Relaxed structures: Mg7SiN6

Biaxial strain was applied to Mg7SiN6 in the (001) plane. Positive strain is tensile. Indices refer to the conventional cell of the ordered crystal (Ibam). The atoms and the rest of the lattice relaxed, so that the only stress is the imposed one.

Mg7SiN6 (Ibam), relaxed in PBE (VASP):
{"group": "Ibam", "cell": {"a": 5.49, "b": 10.277, "c": 11.494}, "sites": [["Mg", "4b", 0, 0.5, 0.25], ["Mg", "8j", 0.2184, 0.4579, 0.5], ["Mg", "16k", 0.1058, 0.2288, 0.38], ["N", "8j", 0.1288, 0.3446, 0], ["N", "16k", 0.1937, 0.1053, 0.1719], ["Si", "4a", 0, 0, 0.25]]}

Mg7SiN6 (Ibam), -1.6% biaxial strain in the (001) plane, relaxed in PBE (VASP):
{"group": "Ibam", "cell": {"a": 5.402, "b": 10.112, "c": 11.683}, "sites": [["Mg", "4b", 0, 0.5, 0.25], ["Mg", "8j", 0.2202, 0.4571, 0.5], ["Mg", "16k", 0.1024, 0.2289, 0.3812], ["N", "8j", 0.1315, 0.3436, 0], ["N", "16k", 0.1956, 0.1048, 0.1713], ["Si", "4a", 0, 0, 0.25]]}

Mg7SiN6 (Ibam), -0.8% biaxial strain in the (001) plane, relaxed in PBE (VASP):
{"group": "Ibam", "cell": {"a": 5.446, "b": 10.195, "c": 11.587}, "sites": [["Mg", "4b", 0, 0.5, 0.25], ["Mg", "8j", 0.2193, 0.4575, 0.5], ["Mg", "16k", 0.104, 0.2289, 0.3806], ["N", "8j", 0.1302, 0.3441, 0], ["N", "16k", 0.1946, 0.1051, 0.1716], ["Si", "4a", 0, 0, 0.25]]}

Mg7SiN6 (Ibam), +0.8% biaxial strain in the (001) plane, relaxed in PBE (VASP):
{"group": "Ibam", "cell": {"a": 5.533, "b": 10.359, "c": 11.407}, "sites": [["Mg", "4b", 0, 0.5, 0.25], ["Mg", "8j", 0.2176, 0.4582, 0.5], ["Mg", "16k", 0.1078, 0.2286, 0.3794], ["N", "8j", 0.1275, 0.3451, 0], ["N", "16k", 0.1928, 0.1055, 0.1723], ["Si", "4a", 0, 0, 0.25]]}

Mg7SiN6 (Ibam), +1.6% biaxial strain in the (001) plane, relaxed in PBE (VASP):
{"group": "Ibam", "cell": {"a": 5.577, "b": 10.441, "c": 11.324}, "sites": [["Mg", "4b", 0, 0.5, 0.25], ["Mg", "8j", 0.2167, 0.4584, 0.5], ["Mg", "16k", 0.1099, 0.2284, 0.3787], ["N", "8j", 0.1261, 0.3455, 0], ["N", "16k", 0.1919, 0.1057, 0.1727], ["Si", "4a", 0, 0, 0.25]]}

Mg7SiN6 (Ibam), +1.6% biaxial strain in the (001) plane, other dimensions held, relaxed in PBE (VASP):
{"group": "Ibam", "cell": {"a": 5.577, "b": 10.441, "c": 11.494}, "sites": [["Mg", "4b", 0, 0.5, 0.25], ["Mg", "8j", 0.2175, 0.4589, 0.5], ["Mg", "16k", 0.1083, 0.2291, 0.3799], ["N", "8j", 0.1265, 0.3448, 0], ["N", "16k", 0.1916, 0.1048, 0.1718], ["Si", "4a", 0, 0, 0.25]]}
